Crystal record: Nb2TaVGe2 (Immm)

Nb2TaVGe2 was derived from Hf2TaVGe2 (Immm) by replacing Hf by Nb.

Method
Structure relaxed by r2SCAN in our DFT code. Relaxed separately: the hybrid HSE06 (our DFT code), PBEsol (our DFT code) and the machine-learned potential MACE-MPA-0.

Computing times, on virtual CPUs of a shared AMD EPYC server
Method | k-points | One run
r2SCAN (our DFT code) | 10×10×10 | 92 s on 1 CPU
r2SCAN (GPAW) | 10×10×10 | not given
PBEsol (our DFT code) | 10×10×10 | 47 s on 1 CPU
TPSS (VASP) | 10×10×10 | not given
MN15-L (VASP) | 10×10×10 | not given
HSE06 (our DFT code) | 8×8×8 | 48 s on 6 CPUs
MACE-MPA-0 | n/a | under 1 s on 1 CPU
One run is the wall time to compute the 6-atom cell from scratch, at fixed geometry with those k-points, plus any analysis of its bands, orbitals and charges, which differs between methods.

HSE06 tends to make a metal's bands too wide and its moments too large, so a GGA is often nearer to measurement. The density of states is a broadened average over interpolated bands, and can be 20% or more from the value at the Fermi level itself.

Properties
Formation energy (eV/atom): r2SCAN gives −0.458, HSE06 gives −0.534, PBEsol gives −0.451, MACE-MPA-0 gives −0.410
Volume per atom (Å³): r2SCAN gives 16.23, HSE06 gives 16.09, PBEsol gives 15.90, MACE-MPA-0 gives 16.36
Bulk modulus (GPa): MACE-MPA-0 gives 175
Density of states at E_F (states/eV per atom): r2SCAN gives 0.57, HSE06 gives 0.45, PBEsol gives 0.63
Highest phonon at Γ (cm⁻¹): PBEsol gives 320, MACE-MPA-0 gives 273

It has no band gap in r2SCAN, and the states at the Fermi level are mainly Nb d and V d. It has none in HSE06 either.

Stability
At 0 K, PBEsol finds no imaginary vibration at the zone centre.

Structure
The crystal is orthorhombic (Immm). Its primitive cell in fractional coordinates:
a, b, c = 3.527, 3.883, 7.579 Å; α, β, γ = 104.84°, 103.45°, 90°
V 0 0.5 0
Ge 0.6351 0.6351 0.2703
Ge 0.3649 0.3649 0.7297
Nb 0.8231 0.8231 0.6461
Nb 0.1769 0.1769 0.3539
Ta 0.5 0 0